Relaxed structures: BaNa2S2

Films of BaNa2S2 with (11-20) faces were cut to different thicknesses. Each has the bulk's composition, and bare surfaces. The in-plane lattice was held at the bulk's, and all atoms relaxed.

The (11-20) surface of BaNa2S2 (P-3m1), 6.8 Å film, relaxed in r2SCAN (VASP):
15
Lattice="7.4515 0 0 0 7.9171 0 0 0 17.546" pbc="T T F"
Na 4.609 1.153 6.556
S 1.859 1.437 6.56
Ba 0 3.959 6.611
S 5.592 6.48 6.56
Na 2.842 6.764 6.556
Ba 0 0 8.773
Na 2.828 2.634 8.773
S 5.67 2.652 8.773
S 1.782 5.265 8.773
Na 4.624 5.283 8.773
Ba 0 3.959 10.935
Na 4.609 1.153 10.99
S 1.859 1.437 10.986
S 5.592 6.48 10.986
Na 2.842 6.764 10.99

The (11-20) surface of BaNa2S2 (P-3m1), 6.8 Å film, relaxed in PBEsol (GPAW):
15
Lattice="7.3947 0 0 0 7.8738 0 0 0 17.546" pbc="T T F"
Na 4.582 1.15 6.547
Na 2.813 6.724 6.547
S 1.827 1.431 6.563
Ba 0 3.937 6.637
S 5.568 6.443 6.563
Ba 0 0 8.773
Na 2.805 2.617 8.773
S 5.649 2.637 8.773
S 1.745 5.237 8.773
Na 4.589 5.257 8.773
Ba 0 3.937 10.909
Na 4.582 1.15 10.999
S 1.827 1.431 10.983
S 5.568 6.443 10.983
Na 2.813 6.724 10.999

The (11-20) surface of BaNa2S2 (P-3m1), 9.1 Å film, relaxed in r2SCAN (VASP):
20
Lattice="7.4515 0 0 0 7.9171 0 0 0 19.8189" pbc="T T F"
Na 4.58 1.174 6.561
S 1.856 1.421 6.607
Ba 0 3.959 6.644
S 5.595 6.496 6.607
Na 2.872 6.743 6.561
Ba 0 0 8.651
S 5.636 2.634 8.694
S 1.815 5.283 8.694
Na 2.797 2.67 8.819
Na 4.654 5.247 8.819
Na 4.654 1.289 11
Na 2.797 6.628 11
S 1.815 1.324 11.125
S 5.636 6.593 11.125
Ba 0 3.959 11.168
Ba 0 0 13.175
S 5.595 2.538 13.212
S 1.856 5.379 13.212
Na 2.872 2.785 13.258
Na 4.58 5.133 13.258

The (11-20) surface of BaNa2S2 (P-3m1), 9.1 Å film, relaxed in PBEsol (GPAW):
20
Lattice="7.3947 0 0 0 7.8738 0 0 0 19.8189" pbc="T T F"
Na 4.557 1.183 6.55
S 1.825 1.411 6.61
S 5.57 6.463 6.61
Na 2.837 6.691 6.55
Ba 0 3.937 6.669
Ba 0 0 8.654
S 5.616 2.623 8.699
S 1.778 5.251 8.699
Na 2.771 2.64 8.817
Na 4.624 5.234 8.817
Na 4.624 1.297 11.002
Na 2.771 6.577 11.002
S 1.778 1.314 11.12
S 5.616 6.56 11.12
Ba 0 3.937 11.165
Ba 0 0 13.15
S 5.57 2.526 13.209
S 1.825 5.348 13.209
Na 2.837 2.754 13.268
Na 4.557 5.12 13.268

The (11-20) surface of BaNa2S2 (P-3m1), 11.4 Å film, relaxed in r2SCAN (VASP):
25
Lattice="7.4515 0 0 0 7.9171 0 0 0 22.0919" pbc="T T F"
Na 4.591 1.168 6.543
Na 2.861 6.749 6.543
S 1.856 1.426 6.569
Ba 0 3.959 6.621
S 5.595 6.491 6.569
Ba 0 0 8.669
S 5.646 2.647 8.714
S 1.806 5.27 8.714
Na 2.819 2.628 8.794
Na 4.633 5.289 8.794
S 1.833 1.332 11.046
Na 4.678 1.285 11.046
Ba 0 3.959 11.046
Na 2.773 6.633 11.046
S 5.618 6.585 11.046
Na 2.819 2.628 13.298
Na 4.633 5.289 13.298
Ba 0 0 13.423
S 5.646 2.647 13.377
S 1.806 5.27 13.377
Na 4.591 1.168 15.549
S 1.856 1.426 15.523
Ba 0 3.959 15.471
S 5.595 6.491 15.523
Na 2.861 6.749 15.549

The (11-20) surface of BaNa2S2 (P-3m1), 11.4 Å film, relaxed in PBEsol (GPAW):
25
Lattice="7.3947 0 0 0 7.8738 0 0 0 22.0919" pbc="T T F"
Na 4.565 1.173 6.546
Na 2.83 6.701 6.546
S 1.823 1.418 6.584
S 5.571 6.456 6.584
Ba 0 3.937 6.657
Ba 0 0 8.681
S 5.624 2.632 8.727
S 1.771 5.241 8.727
Na 2.789 2.614 8.799
Na 4.606 5.26 8.799
S 1.796 1.326 11.046
Na 4.648 1.275 11.046
Ba 0 3.937 11.046
S 5.599 6.548 11.046
Na 2.747 6.599 11.046
Na 2.789 2.614 13.293
Na 4.606 5.26 13.293
Ba 0 0 13.411
S 5.624 2.632 13.365
S 1.771 5.241 13.365
Ba 0 3.937 15.435
Na 4.565 1.173 15.546
S 1.823 1.418 15.508
S 5.571 6.456 15.508
Na 2.83 6.701 15.546

The (11-20) surface of BaNa2S2 (P-3m1), 13.6 Å film, relaxed in r2SCAN (VASP):
30
Lattice="7.4515 0 0 0 7.9171 0 0 0 24.3649" pbc="T T F"
Na 4.591 1.165 6.544
Na 2.861 6.753 6.544
S 1.856 1.425 6.582
Ba 0 3.959 6.625
S 5.595 6.492 6.582
Ba 0 0 8.661
S 5.645 2.642 8.702
S 1.807 5.275 8.702
Na 2.82 2.642 8.797
Na 4.632 5.275 8.797
Na 4.664 1.291 11.037
Na 2.788 6.626 11.037
S 1.831 1.329 11.072
Ba 0 3.959 11.07
S 5.62 6.588 11.072
Ba 0 0 13.294
S 5.62 2.63 13.293
Na 2.788 2.667 13.328
Na 4.664 5.25 13.328
S 1.831 5.287 13.293
Na 4.632 1.316 15.568
Na 2.82 6.601 15.568
S 1.807 1.316 15.663
Ba 0 3.959 15.704
S 5.645 6.601 15.663
Ba 0 0 17.74
S 5.595 2.534 17.783
Na 2.861 2.794 17.821
Na 4.591 5.123 17.821
S 1.856 5.383 17.783

The (11-20) surface of BaNa2S2 (P-3m1), 13.6 Å film, relaxed in PBEsol (GPAW):
30
Lattice="7.3947 0 0 0 7.8738 0 0 0 24.3649" pbc="T T F"
Na 4.562 1.176 6.548
Na 2.833 6.697 6.548
S 1.824 1.415 6.594
S 5.571 6.459 6.594
Ba 0 3.937 6.657
Ba 0 0 8.671
S 5.622 2.63 8.713
S 1.773 5.244 8.713
Na 2.783 2.623 8.806
Na 4.612 5.251 8.806
Na 4.632 1.299 11.034
Na 2.763 6.575 11.034
S 1.794 1.317 11.076
Ba 0 3.937 11.079
S 5.6 6.557 11.076
Ba 0 0 13.286
Na 2.763 2.638 13.331
S 5.6 2.62 13.289
Na 4.632 5.236 13.331
S 1.794 5.254 13.289
Na 4.612 1.314 15.559
Na 2.783 6.559 15.559
S 1.773 1.307 15.652
Ba 0 3.937 15.694
S 5.622 6.567 15.652
Ba 0 0 17.707
S 5.571 2.522 17.771
Na 2.833 2.761 17.817
Na 4.562 5.113 17.817
S 1.824 5.352 17.771
